Relaxed structures: NbRu

Hydrostatic pressure was applied to NbRu. The atoms and the lattice relaxed at each pressure.

NbRu (P4/mmm), at 5 GPa, relaxed in PBEsol (GPAW):
{"group": "P4/mmm", "cell": {"a": 3.009, "c": 3.345}, "sites": [["Nb", "1a", 0, 0, 0], ["Ru", "1d", 0.5, 0.5, 0.5]]}

NbRu (P4/mmm), at 10 GPa, relaxed in PBEsol (GPAW):
{"group": "P4/mmm", "cell": {"a": 2.992, "c": 3.325}, "sites": [["Nb", "1a", 0, 0, 0], ["Ru", "1d", 0.5, 0.5, 0.5]]}

NbRu (P4/mmm), at 15 GPa, relaxed in PBEsol (GPAW):
{"group": "P4/mmm", "cell": {"a": 2.976, "c": 3.306}, "sites": [["Nb", "1a", 0, 0, 0], ["Ru", "1d", 0.5, 0.5, 0.5]]}

NbRu (P4/mmm), at 20 GPa, relaxed in PBEsol (GPAW):
{"group": "P4/mmm", "cell": {"a": 2.961, "c": 3.288}, "sites": [["Nb", "1a", 0, 0, 0], ["Ru", "1d", 0.5, 0.5, 0.5]]}
